Relaxed structures: YRh4Ga2Al

One point defect at a time was put into YRh4Ga2Al: Y vacancy; Rh vacancy (11-fold site). The perfect cell has 32 atoms. Its lattice was held, and the atoms relaxed.

YRh4Ga2Al (R-3m), relaxed in r2SCAN+SOC:
{"group": "R-3m", "cell": {"a": 4.335, "c": 22.162}, "sites": [["Al", "3b", 0, 0, 0.5], ["Ga", "6c", 0, 0, 0.2465], ["Rh", "6c", 0, 0, 0.1302], ["Rh", "6c", 0, 0, 0.3888], ["Y", "3a", 0, 0, 0]]}

A neutral Y vacancy in YRh4Ga2Al (R-3m), 32-atom cell, relaxed in r2SCAN:
{"group": "R-3m", "cell": {"a": 8.668, "c": 22.163}, "sites": [["Al", "3b", 0, 0, 0.5], ["Al", "9d", 0, 0.5, 0.5], ["Ga", "6c", 0, 0, 0.2463], ["Ga", "18h", 0.0077, 0.5038, 0.7507], ["Rh", "6c", 0, 0, 0.1292], ["Rh", "6c", 0, 0, 0.3887], ["Rh", "18h", 0.0006, 0.5003, 0.8696], ["Rh", "18h", 0.0137, 0.5069, 0.6175], ["Y", "9e", 0, 0.5, 0]]}

A neutral Y vacancy in YRh4Ga2Al (R-3m), 32-atom cell, relaxed in PBEsol:
{"group": "R-3m", "cell": {"a": 8.659, "c": 21.809}, "sites": [["Al", "3b", 0, 0, 0.5], ["Al", "9d", 0, 0.5, 0.5], ["Ga", "6c", 0, 0, 0.2477], ["Ga", "18h", 0.0076, 0.5038, 0.7495], ["Rh", "6c", 0, 0, 0.1287], ["Rh", "6c", 0, 0, 0.387], ["Rh", "18h", 0.0004, 0.5002, 0.8696], ["Rh", "18h", 0.0142, 0.5071, 0.6189], ["Y", "9e", 0, 0.5, 0]]}

A neutral Y vacancy in YRh4Ga2Al (R-3m), 32-atom cell, relaxed in r2SCAN+SOC:
{"group": "R-3m", "cell": {"a": 8.669, "c": 22.162}, "sites": [["Al", "3b", 0, 0, 0.5], ["Al", "9d", 0, 0.5, 0.5], ["Ga", "6c", 0, 0, 0.2464], ["Ga", "18h", 0.0077, 0.5038, 0.7506], ["Rh", "6c", 0, 0, 0.1292], ["Rh", "6c", 0, 0, 0.3886], ["Rh", "18h", 0.0005, 0.5002, 0.8696], ["Rh", "18h", 0.0137, 0.5069, 0.6175], ["Y", "9e", 0, 0.5, 0]]}

A neutral Rh vacancy (11-fold site) in YRh4Ga2Al (R-3m), 32-atom cell, relaxed in r2SCAN:
{"group": "R3m", "cell": {"a": 8.668, "c": 22.163}, "sites": [["Al", "3a", 0, 0, 0.002], ["Al", "9b", 0.1679, 0.3358, 0.3351], ["Ga", "3a", 0, 0, 0.2558], ["Ga", "3a", 0, 0, 0.7499], ["Ga", "9b", 0.1681, 0.3361, 0.0768], ["Ga", "9b", 0.1692, 0.3383, 0.5849], ["Rh", "3a", 0, 0, 0.3703], ["Rh", "3a", 0, 0, 0.6317], ["Rh", "3a", 0, 0, 0.8812], ["Rh", "9b", 0.0037, 0.5018, 0.6291], ["Rh", "9b", 0.1672, 0.3344, 0.4466], ["Rh", "9b", 0.1676, 0.3352, 0.225], ["Rh", "9b", 0.1684, 0.3368, 0.7028], ["Y", "3a", 0, 0, 0.5015], ["Y", "9b", 0.1775, 0.355, 0.8314]]}

A neutral Rh vacancy (11-fold site) in YRh4Ga2Al (R-3m), 32-atom cell, relaxed in PBEsol:
{"group": "R3m", "cell": {"a": 8.659, "c": 21.809}, "sites": [["Al", "3a", 0, 0, 0.0028], ["Al", "9b", 0.1679, 0.3357, 0.3351], ["Ga", "3a", 0, 0, 0.2552], ["Ga", "3a", 0, 0, 0.7512], ["Ga", "9b", 0.1682, 0.3363, 0.0785], ["Ga", "9b", 0.1694, 0.3388, 0.5834], ["Rh", "3a", 0, 0, 0.3709], ["Rh", "3a", 0, 0, 0.6317], ["Rh", "3a", 0, 0, 0.88], ["Rh", "9b", 0.0032, 0.5016, 0.629], ["Rh", "9b", 0.1673, 0.3346, 0.4486], ["Rh", "9b", 0.1678, 0.3356, 0.2231], ["Rh", "9b", 0.1679, 0.3358, 0.7025], ["Y", "3a", 0, 0, 0.5017], ["Y", "9b", 0.1782, 0.3564, 0.831]]}

A neutral Rh vacancy (11-fold site) in YRh4Ga2Al (R-3m), 32-atom cell, relaxed in r2SCAN+SOC:
{"group": "R3m", "cell": {"a": 8.669, "c": 22.162}, "sites": [["Al", "3a", 0, 0, 0.9979], ["Al", "9b", 0.0024, 0.5012, 0.9983], ["Ga", "3a", 0, 0, 0.2502], ["Ga", "3a", 0, 0, 0.7442], ["Ga", "9b", 0.0029, 0.5015, 0.2565], ["Ga", "9b", 0.005, 0.5025, 0.7485], ["Rh", "3a", 0, 0, 0.1186], ["Rh", "3a", 0, 0, 0.3683], ["Rh", "3a", 0, 0, 0.6297], ["Rh", "9b", 0.0011, 0.5005, 0.8867], ["Rh", "9b", 0.0019, 0.5009, 0.1084], ["Rh", "9b", 0.0035, 0.5017, 0.6306], ["Rh", "9b", 0.1685, 0.3369, 0.7042], ["Y", "3a", 0, 0, 0.4985], ["Y", "9b", 0.0216, 0.5108, 0.502]]}
